Relaxed structures: Ga7BAs4Sb4

In Ga7BAs4Sb4, one Ga atom in 14 (site 3 of 5) was replaced by Fe, Zn or In. All runs used one cell of 32 atoms, in which the atoms and the lattice relaxed.

Fe substituting for Ga (site 3 of 5) in Ga7BAs4Sb4 (Amm2), 1 in 14, spin-polarized, relaxed in r2SCAN:
32
Lattice="8.1371 0 0 0 -8.1619 0.0076 4.0686 4.0916 -11.6558" pbc="T T T"
Ga 8.137 2.002 -11.624
As 4.069 -4.063 -10.384
As 8.137 -4.033 -10.397
Sb 8.137 -0.072 -9.961
Sb 4.069 -0.001 -9.948
Ga 6.114 -4.077 -9.008
Ga 10.161 -4.077 -9.008
B 6.109 0.006 -8.676
B 10.165 0.006 -8.676
Sb 6.096 -1.936 -7.439
Sb 10.179 -1.936 -7.439
Sb 6.1 1.946 -7.444
Sb 10.174 1.946 -7.444
Ga 4.069 -6.06 -5.791
Ga 8.137 -6.056 -5.8
Ga 4.069 -2.091 -5.788
Ga 8.137 -2.087 -5.812
As 4.069 -4.076 -4.355
As 8.137 -4.065 -4.377
Sb 4.069 0.008 -4.257
Sb 8.137 0.006 -4.274
Ga 2.023 -4.082 -2.923
Ga 6.114 -4.082 -2.923
Ga 2.028 0.023 -2.632
Ga 6.109 0.023 -2.632
As 2.05 -6.025 -1.388
As 6.088 -6.025 -1.388
As 2.04 -2.107 -1.403
As 6.097 -2.107 -1.403
Fe 4.069 -6.123 -0.061
Ga 8.137 -6.092 -0.045
Ga 8.137 -2.072 -0.005

Fe substituting for Ga (site 3 of 5) in Ga7BAs4Sb4 (Amm2), 1 in 14, spin-polarized, relaxed in PBEsol:
32
Lattice="8.0846 0 0 0 -8.1183 0.0087 4.0423 4.0715 -11.6308" pbc="T T T"
Ga 8.085 1.979 -11.601
As 4.042 -4.04 -10.372
As 8.085 -3.976 -10.399
Sb 8.085 -0.109 -9.942
Sb 4.042 -0.006 -9.911
Ga 6.075 -4.05 -8.994
Ga 10.094 -4.05 -8.994
B 6.07 -0.001 -8.664
B 10.099 -0.001 -8.664
Sb 6.058 -1.92 -7.426
Sb 10.111 -1.92 -7.426
Sb 6.066 1.928 -7.447
Sb 10.103 1.928 -7.447
Ga 4.042 -6.031 -5.792
Ga 8.085 -6.026 -5.792
Ga 4.042 -2.074 -5.779
Ga 8.085 -2.069 -5.793
As 4.042 -4.055 -4.358
As 8.085 -4.046 -4.366
Sb 8.085 0.016 -4.251
Sb 4.042 0.012 -4.248
Ga 2.017 -4.068 -2.922
Ga 6.068 -4.068 -2.922
Ga 2.021 0.036 -2.61
Ga 6.064 0.036 -2.61
As 2.027 -2.101 -1.403
As 6.057 -2.101 -1.403
As 2.093 -5.978 -1.349
As 5.991 -5.978 -1.349
Fe 4.042 -6.08 -0.028
Ga 8.085 -6.051 -0.049
Ga 8.085 -2.076 -0.003

Zn substituting for Ga (site 3 of 5) in Ga7BAs4Sb4 (Amm2), 1 in 14, relaxed in r2SCAN:
32
Lattice="8.1058 0 0 0 -8.1709 0.0009 4.0529 4.0867 -11.6884" pbc="T T T"
Ga 8.106 1.998 -11.654
As 4.053 -4.073 -10.422
As 8.106 -4.07 -10.43
Sb 4.053 -0.005 -9.982
Sb 8.106 -0.05 -9.977
Ga 6.096 -4.095 -9.046
Ga 10.116 -4.095 -9.046
B 6.086 0.011 -8.697
B 10.126 0.011 -8.697
Sb 6.071 -1.945 -7.476
Sb 10.141 -1.945 -7.476
Sb 6.068 1.947 -7.457
Sb 10.144 1.947 -7.457
Ga 4.053 -6.067 -5.794
Ga 8.106 -6.067 -5.818
Ga 4.053 -2.103 -5.811
Ga 8.106 -2.101 -5.841
As 4.053 -4.08 -4.365
As 8.106 -4.073 -4.398
Sb 4.053 -0.004 -4.277
Sb 8.106 -0.01 -4.306
Ga 2.01 -4.101 -2.931
Ga 6.095 -4.101 -2.931
Ga 2.013 0.021 -2.639
Ga 6.093 0.021 -2.639
As 2.04 -6.042 -1.41
As 6.066 -6.042 -1.41
As 2.033 -2.116 -1.413
As 6.073 -2.116 -1.413
Ga 8.106 -6.094 -0.057
Zn 4.053 -6.097 -0.029
Ga 8.106 -2.069 -0.01

Zn substituting for Ga (site 3 of 5) in Ga7BAs4Sb4 (Amm2), 1 in 14, relaxed in PBEsol:
32
Lattice="8.0745 0 0 0 -8.1471 0.001 4.0372 4.075 -11.6498" pbc="T T T"
Ga 8.074 1.983 -11.608
As 4.037 -4.06 -10.392
As 8.074 -4.05 -10.408
Sb 8.074 -0.054 -9.929
Sb 4.037 -0.006 -9.933
Ga 6.074 -4.085 -9.017
Ga 10.075 -4.085 -9.017
B 6.061 0.01 -8.671
B 10.088 0.01 -8.671
Sb 6.046 -1.934 -7.459
Sb 10.103 -1.934 -7.459
Sb 6.044 1.934 -7.44
Sb 10.105 1.934 -7.44
Ga 4.037 -6.053 -5.778
Ga 8.074 -6.053 -5.804
Ga 4.037 -2.094 -5.795
Ga 8.074 -2.091 -5.827
As 4.037 -4.068 -4.356
As 8.074 -4.06 -4.391
Sb 4.037 -0.005 -4.258
Sb 8.074 -0.009 -4.288
Ga 2.002 -4.089 -2.929
Ga 6.072 -4.089 -2.929
Ga 2.004 0.022 -2.618
Ga 6.07 0.022 -2.618
As 2.04 -6.016 -1.398
As 6.035 -6.016 -1.398
As 2.027 -2.118 -1.407
As 6.047 -2.118 -1.407
Ga 8.074 -6.067 -0.054
Zn 4.037 -6.066 -0.022
Ga 8.074 -2.072 -0.006

In substituting for Ga (site 3 of 5) in Ga7BAs4Sb4 (Amm2), 1 in 14, relaxed in r2SCAN:
32
Lattice="8.2243 0 0 0 -8.2207 -0.0013 4.1122 4.1084 -11.6631" pbc="T T T"
As 4.112 -4.109 -10.397
As 8.224 -4.202 -10.313
Sb 4.112 0.01 -9.948
Sb 8.224 0.062 -9.871
Ga 6.146 -4.129 -8.98
Ga 10.303 -4.129 -8.98
B 6.149 0.022 -8.651
B 10.299 0.022 -8.651
Sb 6.154 -1.953 -7.446
Sb 10.295 -1.953 -7.446
Sb 6.142 1.959 -7.394
Sb 10.307 1.959 -7.394
Ga 8.224 -2.113 -5.872
Ga 4.112 -6.111 -5.765
Ga 8.224 -6.114 -5.819
Ga 4.112 -2.104 -5.812
As 4.112 -4.096 -4.36
As 8.224 -4.088 -4.418
Sb 8.224 -0.032 -4.309
Sb 4.112 -0.01 -4.242
Ga 2.031 -4.087 -2.965
Ga 6.193 -4.087 -2.965
Ga 2.029 -0.028 -2.706
Ga 6.195 -0.028 -2.706
As 1.955 -6.096 -1.507
As 6.269 -6.096 -1.507
As 2.053 -2.131 -1.406
As 6.171 -2.131 -1.406
In 4.112 -6.125 -0.039
Ga 8.224 -6.126 -0.018
Ga 4.112 -2.105 -0.001
Ga 8.224 -2.084 -0.011

In substituting for Ga (site 3 of 5) in Ga7BAs4Sb4 (Amm2), 1 in 14, relaxed in PBEsol:
32
Lattice="8.193 0 0 0 -8.2038 -0.0011 4.0965 4.1003 -11.6313" pbc="T T T"
Ga 8.193 1.99 -11.629
As 4.097 -4.1 -10.373
As 8.193 -4.191 -10.29
Sb 4.097 0.012 -9.905
Sb 8.193 0.063 -9.828
Ga 6.122 -4.12 -8.957
Ga 10.264 -4.12 -8.957
B 6.125 0.022 -8.629
B 10.261 0.022 -8.629
Sb 6.129 -1.941 -7.435
Sb 10.257 -1.941 -7.435
Sb 6.118 1.948 -7.383
Sb 10.268 1.948 -7.383
Ga 8.193 -2.106 -5.861
Ga 8.193 -6.106 -5.805
Ga 4.097 -2.096 -5.797
Ga 4.097 -6.101 -5.749
As 4.097 -4.087 -4.355
As 8.193 -4.08 -4.415
Sb 8.193 -0.033 -4.296
Sb 4.097 -0.009 -4.227
Ga 2.024 -4.078 -2.965
Ga 6.169 -4.078 -2.965
Ga 2.021 -0.029 -2.684
Ga 6.172 -0.029 -2.684
As 1.947 -6.078 -1.502
As 6.246 -6.078 -1.502
As 2.046 -2.135 -1.401
As 6.147 -2.135 -1.401
In 4.097 -6.104 -0.034
Ga 8.193 -6.103 -0.009
Ga 8.193 -2.088 -0.006
